Relaxed structures: Pt5Cu4

Films of Pt5Cu4 with (100) faces were cut to different thicknesses. Each has the bulk's composition, and bare surfaces. Indices refer to the conventional cell of the ordered crystal (I4/mmm). On the cubic axes of the simpler crystal in which Cu and Pt aren't told apart, (100) is of the type {110}. The in-plane lattice was held at the bulk's, and all atoms relaxed.

Pt5Cu4 (I4/mmm), relaxed in PBEsol:
{"group": "I4/mmm", "cell": {"a": 8.071, "c": 3.747}, "sites": [["Cu", "8h", 0.1668, 0.1668, 0.5], ["Pt", "2a", 0, 0, 0], ["Pt", "8i", 0, 0.3284, 0]]}

The (100) surface of Pt5Cu4 (I4/mmm), 4.0 Å film, relaxed in r2SCAN:
9
Lattice="3.7682 0 0 0 8.1134 0 0 0 15.7701" pbc="T T F"
Pt 0 0 6.549
Cu 0 2.707 6.668
Cu 0 5.407 6.668
Pt 1.884 1.393 7.885
Pt 1.884 4.057 7.885
Pt 1.884 6.72 7.885
Cu 0 2.707 9.102
Cu 0 5.407 9.102
Pt 0 0 9.221

The (100) surface of Pt5Cu4 (I4/mmm), 4.0 Å film, relaxed in PBEsol:
9
Lattice="3.7468 0 0 0 8.0705 0 0 0 15.7701" pbc="T T F"
Pt 0 0 6.553
Cu 0 2.693 6.668
Cu 0 5.378 6.668
Pt 1.873 1.383 7.885
Pt 1.873 4.035 7.885
Pt 1.873 6.688 7.885
Cu 0 2.693 9.102
Cu 0 5.378 9.102
Pt 0 0 9.217

The (100) surface of Pt5Cu4 (I4/mmm), 8.1 Å film, relaxed in r2SCAN:
18
Lattice="3.7682 0 0 0 8.1134 0 0 0 19.8053" pbc="T T F"
Pt 0 0 6.617
Cu 0 2.709 6.7
Cu 0 5.404 6.7
Pt 1.884 1.397 7.845
Pt 1.884 4.057 7.791
Pt 1.884 6.716 7.845
Cu 0 2.693 9.243
Cu 0 5.42 9.243
Pt 0 0 9.329
Pt 1.884 4.057 10.476
Cu 1.884 1.363 10.563
Cu 1.884 6.75 10.563
Pt 0 0 12.015
Pt 0 2.659 11.961
Pt 0 5.454 11.961
Cu 1.884 1.347 13.105
Cu 1.884 6.766 13.105
Pt 1.884 4.057 13.188

The (100) surface of Pt5Cu4 (I4/mmm), 8.1 Å film, relaxed in PBEsol:
18
Lattice="3.7468 0 0 0 8.0705 0 0 0 19.8053" pbc="T T F"
Pt 0 0 6.62
Cu 0 2.695 6.714
Cu 0 5.375 6.714
Pt 1.873 4.035 7.813
Pt 1.873 1.387 7.857
Pt 1.873 6.684 7.857
Cu 0 2.682 9.247
Cu 0 5.388 9.247
Pt 0 0 9.319
Pt 1.873 4.035 10.487
Cu 1.873 1.353 10.558
Cu 1.873 6.717 10.558
Pt 0 2.648 11.949
Pt 0 5.422 11.949
Pt 0 0 11.993
Cu 1.873 1.34 13.092
Cu 1.873 6.73 13.092
Pt 1.873 4.035 13.185

The (100) surface of Pt5Cu4 (I4/mmm), 12.1 Å film, relaxed in r2SCAN:
27
Lattice="3.7682 0 0 0 8.1134 0 0 0 23.8406" pbc="T T F"
Pt 0 0 6.585
Cu 0 2.71 6.712
Cu 0 5.404 6.712
Pt 1.884 1.395 7.835
Pt 1.884 4.057 7.797
Pt 1.884 6.718 7.835
Cu 0 2.699 9.249
Cu 0 5.414 9.249
Pt 0 0 9.284
Pt 1.884 4.057 10.514
Cu 1.884 1.356 10.574
Cu 1.884 6.758 10.574
Pt 0 0 11.92
Pt 0 2.664 11.92
Pt 0 5.449 11.92
Cu 1.884 1.356 13.267
Pt 1.884 4.057 13.326
Cu 1.884 6.758 13.267
Pt 0 0 14.556
Cu 0 2.699 14.592
Cu 0 5.414 14.592
Pt 1.884 1.395 16.006
Pt 1.884 4.057 16.044
Pt 1.884 6.718 16.006
Cu 0 2.71 17.129
Cu 0 5.404 17.129
Pt 0 0 17.256

The (100) surface of Pt5Cu4 (I4/mmm), 12.1 Å film, relaxed in PBEsol:
27
Lattice="3.7468 0 0 0 8.0705 0 0 0 23.8406" pbc="T T F"
Pt 0 0 6.609
Cu 0 2.695 6.735
Cu 0 5.375 6.735
Pt 1.873 4.035 7.825
Pt 1.873 1.387 7.859
Pt 1.873 6.683 7.859
Pt 0 0 9.293
Cu 0 2.686 9.263
Cu 0 5.384 9.263
Pt 1.873 4.035 10.527
Cu 1.873 1.347 10.58
Cu 1.873 6.723 10.58
Pt 0 0 11.92
Pt 0 2.651 11.92
Pt 0 5.42 11.92
Cu 1.873 1.347 13.26
Pt 1.873 4.035 13.314
Cu 1.873 6.723 13.26
Pt 0 0 14.548
Cu 0 2.686 14.578
Cu 0 5.384 14.578
Pt 1.873 1.387 15.981
Pt 1.873 4.035 16.015
Pt 1.873 6.683 15.981
Cu 0 2.695 17.106
Cu 0 5.375 17.106
Pt 0 0 17.232

The (100) surface of Pt5Cu4 (I4/mmm), 16.1 Å film, relaxed in r2SCAN:
36
Lattice="3.7682 0 0 0 8.1134 0 0 0 27.8758" pbc="T T F"
Pt 0 0 6.592
Cu 0 2.704 6.694
Cu 0 5.41 6.694
Pt 1.884 1.398 7.833
Pt 1.884 4.057 7.758
Pt 1.884 6.716 7.833
Cu 0 2.706 9.233
Cu 0 5.407 9.233
Pt 0 0 9.284
Pt 1.884 4.057 10.499
Cu 1.884 1.359 10.569
Cu 1.884 6.755 10.569
Pt 0 0 11.917
Pt 0 2.664 11.912
Pt 0 5.449 11.912
Cu 1.884 1.355 13.269
Pt 1.884 4.057 13.301
Cu 1.884 6.758 13.269
Pt 0 0 14.575
Cu 0 2.701 14.607
Cu 0 5.412 14.607
Pt 1.884 1.393 15.964
Pt 1.884 4.057 15.958
Pt 1.884 6.721 15.964
Cu 0 2.698 17.307
Cu 0 5.415 17.307
Pt 0 0 17.377
Cu 1.884 1.35 18.642
Pt 1.884 4.057 18.592
Cu 1.884 6.763 18.642
Pt 0 2.659 20.043
Pt 0 5.454 20.043
Pt 0 0 20.118
Cu 1.884 1.353 21.181
Cu 1.884 6.76 21.181
Pt 1.884 4.057 21.284

The (100) surface of Pt5Cu4 (I4/mmm), 16.1 Å film, relaxed in PBEsol:
36
Lattice="3.7468 0 0 0 8.0705 0 0 0 27.8758" pbc="T T F"
Pt 0 0 6.619
Cu 0 2.691 6.73
Cu 0 5.379 6.73
Pt 1.873 4.035 7.807
Pt 1.873 1.388 7.865
Pt 1.873 6.682 7.865
Pt 0 0 9.298
Cu 0 2.692 9.261
Cu 0 5.378 9.261
Pt 1.873 4.035 10.528
Cu 1.873 1.35 10.584
Cu 1.873 6.72 10.584
Pt 0 0 11.921
Pt 0 2.652 11.925
Pt 0 5.419 11.925
Cu 1.873 1.347 13.269
Pt 1.873 4.035 13.309
Cu 1.873 6.724 13.269
Pt 0 0 14.567
Cu 0 2.688 14.607
Cu 0 5.382 14.607
Pt 1.873 1.384 15.951
Pt 1.873 4.035 15.954
Pt 1.873 6.687 15.951
Pt 0 0 17.348
Cu 0 2.685 17.291
Cu 0 5.385 17.291
Cu 1.873 1.343 18.615
Pt 1.873 4.035 18.578
Cu 1.873 6.728 18.615
Pt 0 2.647 20.011
Pt 0 5.424 20.011
Pt 0 0 20.069
Cu 1.873 1.344 21.146
Cu 1.873 6.727 21.146
Pt 1.873 4.035 21.257
